Relaxed structures: V2MoCr

Films of V2MoCr with (110) faces were cut to different thicknesses. Each has the bulk's composition, and bare surfaces. The in-plane lattice was held at the bulk's, and all atoms relaxed.

V2MoCr (P4/mmm), relaxed in r2SCAN:
{"group": "P4/mmm", "cell": {"a": 2.979, "c": 5.967}, "sites": [["Cr", "1d", 0.5, 0.5, 0.5], ["Mo", "1c", 0.5, 0.5, 0], ["V", "2g", 0, 0, 0.2611]]}

V2MoCr (P4/mmm), relaxed in PBEsol:
{"group": "P4/mmm", "cell": {"a": 2.96, "c": 5.925}, "sites": [["Cr", "1d", 0.5, 0.5, 0.5], ["Mo", "1c", 0.5, 0.5, 0], ["V", "2g", 0, 0, 0.2606]]}

V2MoCr (P4/mmm), relaxed in r2SCAN+rVV10:
{"group": "P4/mmm", "cell": {"a": 2.972, "c": 5.954}, "sites": [["Cr", "1d", 0.5, 0.5, 0.5], ["Mo", "1c", 0.5, 0.5, 0], ["V", "2g", 0, 0, 0.2612]]}

The (110) surface of V2MoCr (P4/mmm), 4.2 Å film, relaxed in r2SCAN:
8
Lattice="5.9679 0 0 0 4.2125 0 0 0 15.0933" pbc="T T F"
Mo 0 0 6.481
V 1.544 2.106 6.621
V 4.424 2.106 6.621
Cr 2.984 0 6.69
Cr 2.984 2.106 8.403
V 1.544 0 8.472
V 4.424 0 8.472
Mo 0 2.106 8.613

The (110) surface of V2MoCr (P4/mmm), 4.2 Å film, relaxed in PBEsol:
8
Lattice="5.9248 0 0 0 4.1867 0 0 0 15.0933" pbc="T T F"
Mo 0 0 6.495
V 1.531 2.093 6.624
V 4.393 2.093 6.624
Cr 2.962 0 6.69
Cr 2.962 2.093 8.403
V 1.531 0 8.469
V 4.393 0 8.469
Mo 0 2.093 8.598

The (110) surface of V2MoCr (P4/mmm), 4.2 Å film, relaxed in r2SCAN+rVV10:
8
Lattice="5.9537 0 0 0 4.2026 0 0 0 15.0933" pbc="T T F"
Mo 0 0 6.479
V 1.54 2.101 6.618
V 4.414 2.101 6.618
Cr 2.977 0 6.687
Cr 2.977 2.101 8.407
V 1.54 0 8.475
V 4.414 0 8.475
Mo 0 2.101 8.614

The (110) surface of V2MoCr (P4/mmm), 6.3 Å film, relaxed in r2SCAN:
12
Lattice="5.9679 0 0 0 4.2125 0 0 0 17.1866" pbc="T T F"
Mo 0 0 6.404
Cr 2.984 0 6.62
V 1.557 2.106 6.559
V 4.411 2.106 6.559
V 1.536 0 8.593
V 4.432 0 8.593
Mo 0 2.106 8.593
Cr 2.984 2.106 8.593
Cr 2.984 0 10.566
V 1.557 2.106 10.628
V 4.411 2.106 10.628
Mo 0 0 10.782

The (110) surface of V2MoCr (P4/mmm), 6.3 Å film, relaxed in PBEsol:
12
Lattice="5.9248 0 0 0 4.1867 0 0 0 17.1866" pbc="T T F"
Mo 0 0 6.435
Cr 2.962 0 6.635
V 1.545 2.093 6.568
V 4.379 2.093 6.568
V 1.523 0 8.593
V 4.402 0 8.593
Mo 0 2.093 8.593
Cr 2.962 2.093 8.593
Cr 2.962 0 10.552
V 1.545 2.093 10.619
V 4.379 2.093 10.619
Mo 0 0 10.752

The (110) surface of V2MoCr (P4/mmm), 6.3 Å film, relaxed in r2SCAN+rVV10:
12
Lattice="5.9537 0 0 0 4.2026 0 0 0 17.1866" pbc="T T F"
Mo 0 0 6.406
Cr 2.977 0 6.62
V 1.553 2.101 6.558
V 4.401 2.101 6.558
V 1.532 0 8.593
V 4.421 0 8.593
Mo 0 2.101 8.593
Cr 2.977 2.101 8.593
Cr 2.977 0 10.567
V 1.553 2.101 10.628
V 4.401 2.101 10.628
Mo 0 0 10.781

The (110) surface of V2MoCr (P4/mmm), 8.4 Å film, relaxed in r2SCAN:
16
Lattice="5.9679 0 0 0 4.2125 0 0 0 19.2799" pbc="T T F"
Mo 0 0 6.417
Cr 2.984 0 6.644
V 1.559 2.106 6.576
V 4.409 2.106 6.576
V 1.544 0 8.576
V 4.424 0 8.576
Mo 0 2.106 8.567
Cr 2.984 2.106 8.581
Mo 0 0 10.713
Cr 2.984 0 10.699
V 1.544 2.106 10.704
V 4.424 2.106 10.704
Cr 2.984 2.106 12.636
V 1.559 0 12.704
V 4.409 0 12.704
Mo 0 2.106 12.863

The (110) surface of V2MoCr (P4/mmm), 8.4 Å film, relaxed in PBEsol:
16
Lattice="5.9248 0 0 0 4.1867 0 0 0 19.2799" pbc="T T F"
Mo 0 0 6.451
V 1.546 2.093 6.592
V 4.379 2.093 6.592
Cr 2.962 0 6.669
V 1.53 0 8.583
V 4.395 0 8.583
Mo 0 2.093 8.576
Cr 2.962 2.093 8.587
Mo 0 0 10.704
Cr 2.962 0 10.693
V 1.53 2.093 10.697
V 4.395 2.093 10.697
Cr 2.962 2.093 12.611
V 1.546 0 12.688
V 4.379 0 12.688
Mo 0 2.093 12.829

The (110) surface of V2MoCr (P4/mmm), 8.4 Å film, relaxed in r2SCAN+rVV10:
16
Lattice="5.9537 0 0 0 4.2026 0 0 0 19.2799" pbc="T T F"
Mo 0 0 6.417
Cr 2.977 0 6.644
V 1.554 2.101 6.577
V 4.399 2.101 6.577
V 1.54 0 8.579
V 4.414 0 8.579
Mo 0 2.101 8.569
Cr 2.977 2.101 8.584
Mo 0 0 10.711
Cr 2.977 0 10.696
V 1.54 2.101 10.701
V 4.414 2.101 10.701
Cr 2.977 2.101 12.636
V 1.554 0 12.703
V 4.399 0 12.703
Mo 0 2.101 12.863
